Relaxed structures: Sr2NCl

In Sr2NCl, every Sr atom was replaced by Ca or Ba. Each began in the structure of Sr2NCl, and the atoms and the lattice relaxed within its symmetry.

Sr2NCl (R-3m), relaxed in PBEsol (Quantum ESPRESSO):
{"group": "R-3m", "cell": {"a": 3.847, "c": 20.916}, "sites": [["Cl", "3a", 0, 0, 0], ["N", "3b", 0, 0, 0.5], ["Sr", "6c", 0, 0, 0.2305]]}

Sr2NCl (R-3m), relaxed in LAK (VASP):
{"group": "R-3m", "cell": {"a": 3.918, "c": 21.162}, "sites": [["Cl", "3a", 0, 0, 0], ["N", "3b", 0, 0, 0.5], ["Sr", "6c", 0, 0, 0.2305]]}

Sr2NCl (R-3m), relaxed in vdW-DF2 (SIESTA):
{"group": "R-3m", "cell": {"a": 3.964, "c": 21.518}, "sites": [["Cl", "3a", 0, 0, 0], ["N", "3b", 0, 0, 0.5], ["Sr", "6c", 0, 0, 0.2304]]}

Ca2NCl (R-3m), relaxed in PBEsol (Quantum ESPRESSO):
{"group": "R-3m", "cell": {"a": 3.614, "c": 19.578}, "sites": [["Ca", "6c", 0, 0, 0.229], ["Cl", "3a", 0, 0, 0], ["N", "3b", 0, 0, 0.5]]}

Ca2NCl (R-3m), relaxed in LAK (VASP):
{"group": "R-3m", "cell": {"a": 3.671, "c": 19.77}, "sites": [["Ca", "6c", 0, 0, 0.2288], ["Cl", "3a", 0, 0, 0], ["N", "3b", 0, 0, 0.5]]}

Ca2NCl (R-3m), relaxed in vdW-DF2 (SIESTA):
{"group": "R-3m", "cell": {"a": 3.713, "c": 20.189}, "sites": [["Ca", "6c", 0, 0, 0.2285], ["Cl", "3a", 0, 0, 0], ["N", "3b", 0, 0, 0.5]]}

Ba2NCl (R-3m), relaxed in PBEsol (Quantum ESPRESSO):
{"group": "R-3m", "cell": {"a": 4.06, "c": 22.659}, "sites": [["Ba", "6c", 0, 0, 0.2316], ["Cl", "3a", 0, 0, 0], ["N", "3b", 0, 0, 0.5]]}

Ba2NCl (R-3m), relaxed in LDA (VASP):
{"group": "R-3m", "cell": {"a": 3.998, "c": 22.387}, "sites": [["Ba", "6c", 0, 0, 0.2318], ["Cl", "3a", 0, 0, 0], ["N", "3b", 0, 0, 0.5]]}

Ba2NCl (R-3m), relaxed in LAK (VASP):
{"group": "R-3m", "cell": {"a": 4.148, "c": 22.911}, "sites": [["Ba", "6c", 0, 0, 0.2314], ["Cl", "3a", 0, 0, 0], ["N", "3b", 0, 0, 0.5]]}

Ba2NCl (R-3m), relaxed in vdW-DF2 (SIESTA):
{"group": "R-3m", "cell": {"a": 4.212, "c": 23.054}, "sites": [["Ba", "6c", 0, 0, 0.2323], ["Cl", "3a", 0, 0, 0], ["N", "3b", 0, 0, 0.5]]}

Ca2NCl (R-3m), held on the lattice of Sr2NCl, relaxed in PBEsol (Quantum ESPRESSO):
{"group": "R-3m", "cell": {"a": 3.847, "c": 20.916}, "sites": [["Ca", "6c", 0, 0, 0.2258], ["Cl", "3a", 0, 0, 0], ["N", "3b", 0, 0, 0.5]]}

Ca2NCl (R-3m), held on the lattice of Sr2NCl, relaxed in LAK (VASP):
{"group": "R-3m", "cell": {"a": 3.918, "c": 21.162}, "sites": [["Ca", "6c", 0, 0, 0.2257], ["Cl", "3a", 0, 0, 0], ["N", "3b", 0, 0, 0.5]]}

Ca2NCl (R-3m), held on the lattice of Sr2NCl, relaxed in vdW-DF2 (SIESTA):
{"group": "R-3m", "cell": {"a": 3.963, "c": 21.518}, "sites": [["Ca", "6c", 0, 0, 0.2257], ["Cl", "3a", 0, 0, 0], ["N", "3b", 0, 0, 0.5]]}
